Relaxed structures: SnGe3Si10

In SnGe3Si10, one Ge atom in 6 (site 1 of 3) was replaced by P or As. All runs used one cell of 28 atoms, in which the atoms and the lattice relaxed.

SnGe3Si10 (Cm), relaxed in r2SCAN:
{"group": "Cm", "cell": {"a": 28.097, "b": 3.935, "c": 5.565, "beta": 101.39}, "sites": [["Ge", "2a", 0.3568, 0, 0.0983], ["Ge", "2a", 0.3582, 0.5, 0.3612], ["Ge", "2a", 0.4997, 0.5, 0.4914], ["Si", "2a", 0.0657, 0.5, 0.0559], ["Si", "2a", 0.0696, 0, 0.8236], ["Si", "2a", 0.1433, 0, 0.6835], ["Si", "2a", 0.2172, 0, 0.9708], ["Si", "2a", 0.2201, 0.5, 0.2109], ["Si", "2a", 0.2851, 0, 0.777], ["Si", "2a", 0.2869, 0.5, 0.539], ["Si", "2a", 0.4284, 0, 0.921], ["Si", "2a", 0.4295, 0.5, 0.6813], ["Si", "2a", 0.4975, 0, 0.2399], ["Sn", "2a", 0.1428, 0.5, 0.3961]]}

P substituting for Ge (site 1 of 3) in SnGe3Si10 (Cm), 1 in 6, relaxed in r2SCAN:
28
Lattice="-1.0891 -3.9474 5.4064 1.0905 -3.9467 -5.4056 13.9598 -1.9761 0.0132" pbc="T T T"
Si 12.999 -5.92 -4.442
Si 10.763 -5.921 -3.652
Si 2.647 -3.947 -3.709
Si 6.504 -3.945 -2.902
P 0.552 -3.946 -2.658
Sn 10.395 -3.935 -2.117
Ge 4.297 -3.948 -1.939
Si 0.348 -5.902 -1.358
Si 0.346 -1.991 -1.357
Si 8.048 -7.898 -1.115
Si 8.023 -3.946 -1.114
Ge 4.094 -5.934 -0.517
Ge 4.108 -1.962 -0.512
Si 12.224 -7.879 -0.287
Si 12.217 -3.965 -0.288
Si 7.858 -5.924 0.17
Si 7.898 -1.972 0.19
Si 1.884 -5.904 0.421
Si 1.889 -1.992 0.421
Si 11.829 -5.923 0.955
Si 5.749 -5.924 1.226
Si 5.772 -1.973 1.236
Si 9.615 -5.924 1.72
Si 1.622 -3.948 1.713
Si 5.45 -3.951 2.504
Ge -0.542 -3.947 2.727
Sn 9.322 -3.963 3.288
Ge 3.26 -3.949 3.458

P substituting for Ge (site 1 of 3) in SnGe3Si10 (Cm), 1 in 6, relaxed in PBEsol (doubtful: it relaxed to a cell whose proportions differ from the given one's by over 8%):
28
Lattice="-1.0853 -3.9364 5.3878 1.0864 -3.9352 -5.3868 13.9531 -1.9699 0.0222" pbc="T T T"
Si 12.994 -5.904 -4.419
Si 2.637 -3.935 -3.7
Si 10.761 -5.904 -3.637
Si 6.495 -3.934 -2.89
P 0.55 -3.936 -2.654
Sn 10.385 -3.923 -2.098
Ge 4.288 -3.936 -1.934
Si 0.349 -5.876 -1.352
Si 0.349 -1.994 -1.35
Si 8.041 -7.876 -1.105
Si 8.013 -3.934 -1.106
Ge 4.094 -5.918 -0.51
Ge 4.11 -1.956 -0.503
Si 12.219 -7.852 -0.279
Si 12.213 -3.957 -0.282
Si 7.851 -5.907 0.173
Si 7.897 -1.967 0.197
Si 1.885 -5.884 0.42
Si 1.892 -1.989 0.421
Si 11.816 -5.905 0.963
Si 5.75 -5.906 1.228
Si 5.778 -1.967 1.238
Si 9.606 -5.907 1.718
Si 1.621 -3.937 1.711
Si 5.45 -3.939 2.498
Ge -0.545 -3.936 2.716
Sn 9.318 -3.952 3.288
Ge 3.261 -3.938 3.448

As substituting for Ge (site 1 of 3) in SnGe3Si10 (Cm), 1 in 6, relaxed in r2SCAN:
28
Lattice="-1.0946 -3.9511 5.4436 1.0953 -3.949 -5.4419 14.0006 -1.9763 0.0085" pbc="T T T"
Si 12.954 -5.923 -4.519
Si 10.745 -5.923 -3.695
Si 2.74 -3.949 -3.735
Si 6.544 -3.949 -2.924
As 0.545 -3.949 -2.669
Sn 10.422 -3.942 -2.145
Ge 4.35 -3.95 -1.943
Si 0.34 -5.981 -1.303
Si 0.338 -1.918 -1.303
Si 8.068 -7.902 -1.132
Si 8.055 -3.95 -1.128
Ge 4.125 -5.936 -0.524
Ge 4.128 -1.965 -0.522
Si 12.231 -7.894 -0.299
Si 12.227 -3.957 -0.299
Si 7.886 -5.928 0.166
Si 7.897 -1.973 0.173
Si 1.918 -5.921 0.432
Si 1.919 -1.981 0.431
Si 11.861 -5.926 0.955
Si 5.774 -5.929 1.231
Si 5.781 -1.973 1.236
Si 9.642 -5.928 1.728
Si 1.635 -3.951 1.722
Si 5.466 -3.952 2.513
Ge -0.54 -3.951 2.736
Sn 9.336 -3.959 3.294
Ge 3.273 -3.952 3.479

As substituting for Ge (site 1 of 3) in SnGe3Si10 (Cm), 1 in 6, relaxed in PBEsol (doubtful: it relaxed to a cell whose proportions differ from the given one's by over 8%):
28
Lattice="-1.0912 -3.9441 5.4327 1.0939 -3.9421 -5.4307 13.9666 -1.9765 0.0078" pbc="T T T"
Si 12.926 -5.916 -4.511
Si 10.723 -5.915 -3.687
Si 2.73 -3.943 -3.732
Si 6.527 -3.943 -2.921
As 0.543 -3.943 -2.663
Sn 10.394 -3.937 -2.138
Ge 4.336 -3.944 -1.94
Si 0.343 -5.967 -1.301
Si 0.341 -1.918 -1.3
Si 8.048 -7.89 -1.128
Si 8.032 -3.945 -1.124
Ge 4.12 -5.928 -0.522
Ge 4.125 -1.962 -0.519
Si 12.204 -7.881 -0.298
Si 12.199 -3.955 -0.298
Si 7.866 -5.92 0.163
Si 7.881 -1.971 0.173
Si 1.917 -5.909 0.433
Si 1.918 -1.98 0.432
Si 11.828 -5.918 0.952
Si 5.765 -5.921 1.232
Si 5.774 -1.971 1.238
Si 9.616 -5.921 1.723
Si 1.629 -3.945 1.717
Si 5.454 -3.947 2.505
Ge -0.542 -3.944 2.728
Sn 9.313 -3.955 3.289
Ge 3.265 -3.947 3.471
